Relaxed structures: Ag4Al3GaTe8

A uniaxial stress strained Ag4Al3GaTe8 along [001]. Positive strain is tensile. Indices refer to the conventional cell of the ordered crystal (Cm). The atoms and the rest of the lattice relaxed, so that the only stress is the imposed one.

Ag4Al3GaTe8 (Cm), -1.5% uniaxial strain along [001], relaxed in r2SCAN (VASP):
{"group": "Cm", "cell": {"a": 12.692, "b": 8.869, "c": 8.772, "beta": 90.12}, "sites": [["Ag", "2a", 0.5, 0.5, 0.1353], ["Ag", "2a", 0.5, 0, 0.1338], ["Ag", "4b", 0.2501, 0.2488, 0.8641], ["Al", "2a", 0.0195, 0, 0.6273], ["Al", "4b", 0.271, 0.2503, 0.3722], ["Ga", "2a", 0.0228, 0.5, 0.6296], ["Te", "2a", 0.1225, 0, 0.8732], ["Te", "2a", 0.1259, 0.5, 0.8762], ["Te", "2a", 0.1445, 0, 0.3819], ["Te", "2a", 0.1445, 0.5, 0.3796], ["Te", "4b", 0.3731, 0.25, 0.1263], ["Te", "4b", 0.3938, 0.2507, 0.619]]}

Ag4Al3GaTe8 (Cm), -1.5% uniaxial strain along [001], relaxed in PBEsol (VASP):
{"group": "Cm", "cell": {"a": 12.558, "b": 8.838, "c": 8.658, "beta": 90.09}, "sites": [["Ag", "2a", 0.499, 0.5, 0.137], ["Ag", "2a", 0.4991, 0, 0.1349], ["Ag", "4b", 0.249, 0.2489, 0.8628], ["Al", "2a", 0.0192, 0, 0.629], ["Al", "4b", 0.2708, 0.2507, 0.3705], ["Ga", "2a", 0.0222, 0.5, 0.6317], ["Te", "2a", 0.1248, 0, 0.8783], ["Te", "2a", 0.1283, 0.5, 0.8811], ["Te", "2a", 0.1431, 0.5, 0.3771], ["Te", "2a", 0.1435, 0, 0.3789], ["Te", "4b", 0.3755, 0.25, 0.1209], ["Te", "4b", 0.3928, 0.2506, 0.6218]]}

Ag4Al3GaTe8 (Cm), -3% uniaxial strain along [001], relaxed in r2SCAN (VASP):
{"group": "Cm", "cell": {"a": 12.804, "b": 8.878, "c": 8.638, "beta": 90.12}, "sites": [["Ag", "2a", 0.4984, 0, 0.1342], ["Ag", "2a", 0.4984, 0.5, 0.1358], ["Ag", "4b", 0.2485, 0.2489, 0.8636], ["Al", "2a", 0.0193, 0, 0.6265], ["Al", "4b", 0.2708, 0.2502, 0.3731], ["Ga", "2a", 0.0227, 0.5, 0.6287], ["Te", "2a", 0.1231, 0, 0.8742], ["Te", "2a", 0.1265, 0.5, 0.8772], ["Te", "2a", 0.1456, 0, 0.3806], ["Te", "2a", 0.1457, 0.5, 0.3782], ["Te", "4b", 0.3737, 0.25, 0.1253], ["Te", "4b", 0.3949, 0.2507, 0.6203]]}

Ag4Al3GaTe8 (Cm), -3% uniaxial strain along [001], relaxed in PBEsol (VASP):
{"group": "Cm", "cell": {"a": 12.671, "b": 8.849, "c": 8.526, "beta": 90.08}, "sites": [["Ag", "2a", 0.4975, 0, 0.1349], ["Ag", "2a", 0.4976, 0.5, 0.1372], ["Ag", "4b", 0.2475, 0.2491, 0.8626], ["Al", "2a", 0.019, 0, 0.6278], ["Al", "4b", 0.2706, 0.2508, 0.3717], ["Ga", "2a", 0.0218, 0.5, 0.6305], ["Te", "2a", 0.1255, 0, 0.8789], ["Te", "2a", 0.1287, 0.5, 0.8817], ["Te", "2a", 0.1442, 0.5, 0.3754], ["Te", "2a", 0.1448, 0, 0.3775], ["Te", "4b", 0.3761, 0.2501, 0.1204], ["Te", "4b", 0.394, 0.2507, 0.6233]]}

Ag4Al3GaTe8 (Cm), -4.5% uniaxial strain along [001], relaxed in r2SCAN (VASP):
{"group": "Cm", "cell": {"a": 12.912, "b": 8.891, "c": 8.504, "beta": 90.1}, "sites": [["Ag", "2a", 0.4966, 0, 0.1348], ["Ag", "2a", 0.4969, 0.5, 0.1362], ["Ag", "4b", 0.2468, 0.2491, 0.8631], ["Al", "2a", 0.0194, 0, 0.6252], ["Al", "4b", 0.2708, 0.2504, 0.3741], ["Ga", "2a", 0.0222, 0.5, 0.628], ["Te", "2a", 0.1238, 0, 0.875], ["Te", "2a", 0.1268, 0.5, 0.8784], ["Te", "2a", 0.1468, 0.5, 0.3769], ["Te", "2a", 0.147, 0, 0.379], ["Te", "4b", 0.3743, 0.2501, 0.1242], ["Te", "4b", 0.3962, 0.2509, 0.6218]]}

Ag4Al3GaTe8 (Cm), -4.5% uniaxial strain along [001], relaxed in PBEsol (VASP):
{"group": "Cm", "cell": {"a": 12.78, "b": 8.863, "c": 8.394, "beta": 90.07}, "sites": [["Ag", "2a", 0.4956, 0, 0.1349], ["Ag", "2a", 0.4961, 0.5, 0.1372], ["Ag", "4b", 0.2458, 0.2491, 0.8625], ["Al", "2a", 0.0189, 0, 0.6262], ["Al", "4b", 0.2705, 0.2509, 0.3733], ["Ga", "2a", 0.0216, 0.5, 0.6291], ["Te", "2a", 0.1261, 0, 0.8794], ["Te", "2a", 0.1291, 0.5, 0.8823], ["Te", "2a", 0.1454, 0.5, 0.3735], ["Te", "2a", 0.1461, 0, 0.3757], ["Te", "4b", 0.3766, 0.2502, 0.1198], ["Te", "4b", 0.3954, 0.2507, 0.6252]]}

Ag4Al3GaTe8 (Cm), -4.5% uniaxial strain along [001], other dimensions held, relaxed in r2SCAN (VASP):
{"group": "Cm", "cell": {"a": 12.575, "b": 8.862, "c": 8.504, "beta": 90.12}, "sites": [["Ag", "2a", 0.4969, 0, 0.1381], ["Ag", "2a", 0.497, 0.5, 0.1424], ["Ag", "4b", 0.247, 0.2485, 0.8583], ["Al", "2a", 0.0192, 0, 0.6283], ["Al", "4b", 0.2707, 0.2503, 0.3718], ["Ga", "2a", 0.0224, 0.5, 0.6295], ["Te", "2a", 0.1233, 0, 0.8789], ["Te", "2a", 0.1273, 0.5, 0.8801], ["Te", "2a", 0.1465, 0.5, 0.3784], ["Te", "2a", 0.1468, 0, 0.382], ["Te", "4b", 0.3742, 0.2501, 0.1214], ["Te", "4b", 0.3962, 0.2505, 0.6197]]}

Ag4Al3GaTe8 (Cm), -4.5% uniaxial strain along [001], other dimensions held, relaxed in PBEsol (VASP):
{"group": "Cm", "cell": {"a": 12.444, "b": 8.828, "c": 8.394, "beta": 90.09}, "sites": [["Ag", "2a", 0.4956, 0.5, 0.1448], ["Ag", "2a", 0.4956, 0, 0.1394], ["Ag", "4b", 0.2455, 0.2485, 0.8564], ["Al", "2a", 0.0191, 0, 0.6299], ["Al", "4b", 0.2708, 0.251, 0.3702], ["Ga", "2a", 0.0218, 0.5, 0.6317], ["Te", "2a", 0.1253, 0, 0.8844], ["Te", "2a", 0.1293, 0.5, 0.8851], ["Te", "2a", 0.1454, 0.5, 0.3764], ["Te", "2a", 0.1466, 0, 0.3798], ["Te", "4b", 0.3763, 0.2502, 0.1158], ["Te", "4b", 0.3958, 0.2505, 0.6219]]}
